Relaxed structures: Ta2NbVN4

In Ta2NbVN4, one N atom in 16 (next to 3 Ta and 3 V) was replaced by B, C or O. All runs used one cell of 32 atoms, in which the atoms and the lattice relaxed.

Ta2NbVN4 (P-6m2), relaxed in r2SCAN+rVV10:
{"group": "P-6m2", "cell": {"a": 2.897, "c": 11.259}, "sites": [["N", "2i", "2/3", "1/3", 0.1157], ["N", "2i", "2/3", "1/3", 0.3706], ["Nb", "1b", 0, 0, 0.5], ["Ta", "2g", 0, 0, 0.243], ["V", "1a", 0, 0, 0]]}

B substituting for N (next to 3 Ta and 3 V) in Ta2NbVN4 (P-6m2), 1 in 16, spin-polarized, relaxed in r2SCAN:
{"group": "P3m1", "cell": {"a": 5.835, "c": 11.274}, "sites": [["B", "1a", 0, 0, 0.8891], ["N", "1a", 0, 0, 0.1177], ["N", "1a", 0, 0, 0.3708], ["N", "1a", 0, 0, 0.6271], ["N", "3d", 0, 0.5, 0.3708], ["N", "3d", 0.0026, 0.5013, 0.8836], ["N", "3d", 0.501, 0.0021, 0.1177], ["N", "3d", 0.5015, 0.003, 0.6277], ["Nb", "1c", "2/3", "1/3", 0.4997], ["Nb", "3d", 0.1666, 0.3331, 0.4996], ["Ta", "1c", "2/3", "1/3", 0.2429], ["Ta", "1c", "2/3", "1/3", 0.7569], ["Ta", "3d", 0.1664, 0.3328, 0.243], ["Ta", "3d", 0.1668, 0.3337, 0.7566], ["V", "1c", "2/3", "1/3", 0.9999], ["V", "3d", 0.1694, 0.3387, 0.9997]]}

B substituting for N (next to 3 Ta and 3 V) in Ta2NbVN4 (P-6m2), 1 in 16, spin-polarized, relaxed in PBEsol:
{"group": "P3m1", "cell": {"a": 5.804, "c": 11.211}, "sites": [["B", "1a", 0, 0, 0.8889], ["N", "1a", 0, 0, 0.117], ["N", "1a", 0, 0, 0.3711], ["N", "1a", 0, 0, 0.627], ["N", "3d", 0.0001, 0.5, 0.3711], ["N", "3d", 0.0017, 0.5008, 0.884], ["N", "3d", 0.5011, 0.0022, 0.1173], ["N", "3d", 0.5016, 0.0032, 0.6272], ["Nb", "1c", "2/3", "1/3", 0.4996], ["Nb", "3d", 0.1666, 0.3331, 0.4996], ["Ta", "1c", "2/3", "1/3", 0.243], ["Ta", "1c", "2/3", "1/3", 0.7568], ["Ta", "3d", 0.1664, 0.3328, 0.2431], ["Ta", "3d", 0.167, 0.3341, 0.7565], ["V", "1c", "2/3", "1/3", 0], ["V", "3d", 0.1698, 0.3396, 0.0001]]}

B substituting for N (next to 3 Ta and 3 V) in Ta2NbVN4 (P-6m2), 1 in 16, spin-polarized, relaxed in r2SCAN+rVV10:
{"group": "P3m1", "cell": {"a": 5.822, "c": 11.258}, "sites": [["B", "1a", 0, 0, 0.8891], ["N", "1a", 0, 0, 0.1176], ["N", "1a", 0, 0, 0.3708], ["N", "1a", 0, 0, 0.6271], ["N", "3d", 0.0026, 0.5013, 0.8837], ["N", "3d", 0.5, 0, 0.3708], ["N", "3d", 0.501, 0.0021, 0.1175], ["N", "3d", 0.5015, 0.0029, 0.6277], ["Nb", "1c", "2/3", "1/3", 0.4997], ["Nb", "3d", 0.1666, 0.3331, 0.4996], ["Ta", "1c", "2/3", "1/3", 0.2429], ["Ta", "1c", "2/3", "1/3", 0.7569], ["Ta", "3d", 0.1664, 0.3328, 0.243], ["Ta", "3d", 0.1669, 0.3337, 0.7566], ["V", "1c", "2/3", "1/3", 0.9999], ["V", "3d", 0.1694, 0.3387, 0.9998]]}

C substituting for N (next to 3 Ta and 3 V) in Ta2NbVN4 (P-6m2), 1 in 16, relaxed in r2SCAN:
{"group": "P3m1", "cell": {"a": 5.818, "c": 11.267}, "sites": [["C", "1a", 0, 0, 0.886], ["N", "1a", 0, 0, 0.1173], ["N", "1a", 0, 0, 0.3709], ["N", "1a", 0, 0, 0.6281], ["N", "3d", 0.0001, 0.5, 0.3708], ["N", "3d", 0.0009, 0.5004, 0.8838], ["N", "3d", 0.5005, 0.001, 0.1168], ["N", "3d", 0.5006, 0.0013, 0.6284], ["Nb", "1c", "2/3", "1/3", 0.4999], ["Nb", "3d", 0.1666, 0.3333, 0.4999], ["Ta", "1c", "2/3", "1/3", 0.2429], ["Ta", "1c", "2/3", "1/3", 0.757], ["Ta", "3d", 0.1665, 0.3329, 0.7572], ["Ta", "3d", 0.1666, 0.3332, 0.2429], ["V", "1c", "2/3", "1/3", 0.9999], ["V", "3d", 0.1667, 0.3334, 0.9996]]}

C substituting for N (next to 3 Ta and 3 V) in Ta2NbVN4 (P-6m2), 1 in 16, relaxed in PBEsol:
{"group": "P3m1", "cell": {"a": 5.787, "c": 11.208}, "sites": [["C", "1a", 0, 0, 0.8861], ["N", "1a", 0, 0, 0.1167], ["N", "1a", 0, 0, 0.3712], ["N", "1a", 0, 0, 0.6279], ["N", "3d", 0.0001, 0.5001, 0.3712], ["N", "3d", 0.0007, 0.5004, 0.8842], ["N", "3d", 0.5005, 0.001, 0.1164], ["N", "3d", 0.5006, 0.0012, 0.628], ["Nb", "1c", "2/3", "1/3", 0.4999], ["Nb", "3d", 0.1667, 0.3333, 0.4999], ["Ta", "1c", "2/3", "1/3", 0.243], ["Ta", "1c", "2/3", "1/3", 0.7569], ["Ta", "3d", 0.1665, 0.333, 0.757], ["Ta", "3d", 0.1666, 0.3332, 0.243], ["V", "1c", "2/3", "1/3", 0.9999], ["V", "3d", 0.1669, 0.3338, 0.9998]]}

C substituting for N (next to 3 Ta and 3 V) in Ta2NbVN4 (P-6m2), 1 in 16, relaxed in r2SCAN+rVV10:
{"group": "P3m1", "cell": {"a": 5.806, "c": 11.25}, "sites": [["C", "1a", 0, 0, 0.8861], ["N", "1a", 0, 0, 0.1172], ["N", "1a", 0, 0, 0.3709], ["N", "1a", 0, 0, 0.6281], ["N", "3d", 0.0001, 0.5, 0.3709], ["N", "3d", 0.001, 0.5005, 0.8839], ["N", "3d", 0.5005, 0.001, 0.1167], ["N", "3d", 0.5006, 0.0012, 0.6284], ["Nb", "1c", "2/3", "1/3", 0.4999], ["Nb", "3d", 0.1666, 0.3333, 0.4999], ["Ta", "1c", "2/3", "1/3", 0.2429], ["Ta", "1c", "2/3", "1/3", 0.757], ["Ta", "3d", 0.1665, 0.333, 0.7571], ["Ta", "3d", 0.1666, 0.3332, 0.2429], ["V", "1c", "2/3", "1/3", 0.9999], ["V", "3d", 0.1668, 0.3335, 0.9996]]}

O substituting for N (next to 3 Ta and 3 V) in Ta2NbVN4 (P-6m2), 1 in 16, relaxed in r2SCAN:
{"group": "P3m1", "cell": {"a": 5.807, "c": 11.295}, "sites": [["N", "1a", 0, 0, 0.115], ["N", "1a", 0, 0, 0.3709], ["N", "1a", 0, 0, 0.6298], ["N", "3d", 0.0007, 0.5004, 0.8833], ["N", "3d", 0.0009, 0.5004, 0.6295], ["N", "3d", 0.001, 0.5005, 0.1166], ["N", "3d", 0.5001, 0.0001, 0.371], ["Nb", "1c", "2/3", "1/3", 0.4998], ["Nb", "3d", 0.1666, 0.3332, 0.4998], ["O", "1a", 0, 0, 0.8814], ["Ta", "1c", "2/3", "1/3", 0.2434], ["Ta", "1c", "2/3", "1/3", 0.7572], ["Ta", "3d", 0.1666, 0.3331, 0.2433], ["Ta", "3d", 0.168, 0.336, 0.7555], ["V", "1c", "2/3", "1/3", 0.0003], ["V", "3d", 0.1699, 0.3398, 0.0018]]}

O substituting for N (next to 3 Ta and 3 V) in Ta2NbVN4 (P-6m2), 1 in 16, relaxed in PBEsol:
{"group": "P3m1", "cell": {"a": 5.777, "c": 11.233}, "sites": [["N", "1a", 0, 0, 0.1145], ["N", "1a", 0, 0, 0.3712], ["N", "1a", 0, 0, 0.6294], ["N", "3d", 0.0008, 0.5004, 0.8837], ["N", "3d", 0.0008, 0.5004, 0.6291], ["N", "3d", 0.001, 0.5005, 0.1161], ["N", "3d", 0.5001, 0.0001, 0.3713], ["Nb", "1c", "2/3", "1/3", 0.4999], ["Nb", "3d", 0.1666, 0.3332, 0.4998], ["O", "1a", 0, 0, 0.882], ["Ta", "1c", "2/3", "1/3", 0.2435], ["Ta", "1c", "2/3", "1/3", 0.7572], ["Ta", "3d", 0.1666, 0.3331, 0.2434], ["Ta", "3d", 0.1679, 0.3358, 0.7557], ["V", "1c", "2/3", "1/3", 0.0004], ["V", "3d", 0.1696, 0.3392, 0.0016]]}

O substituting for N (next to 3 Ta and 3 V) in Ta2NbVN4 (P-6m2), 1 in 16, relaxed in r2SCAN+rVV10:
{"group": "P3m1", "cell": {"a": 5.794, "c": 11.277}, "sites": [["N", "1a", 0, 0, 0.1148], ["N", "1a", 0, 0, 0.3709], ["N", "1a", 0, 0, 0.6298], ["N", "3d", 0.0007, 0.5003, 0.8834], ["N", "3d", 0.0008, 0.5004, 0.6295], ["N", "3d", 0.0009, 0.5005, 0.1165], ["N", "3d", 0.5, 0.0001, 0.371], ["Nb", "1c", "2/3", "1/3", 0.4998], ["Nb", "3d", 0.1666, 0.3332, 0.4998], ["O", "1a", 0, 0, 0.8816], ["Ta", "1c", "2/3", "1/3", 0.2434], ["Ta", "1c", "2/3", "1/3", 0.7572], ["Ta", "3d", 0.1666, 0.3331, 0.2433], ["Ta", "3d", 0.168, 0.3359, 0.7556], ["V", "1c", "2/3", "1/3", 0.0003], ["V", "3d", 0.1698, 0.3395, 0.0017]]}
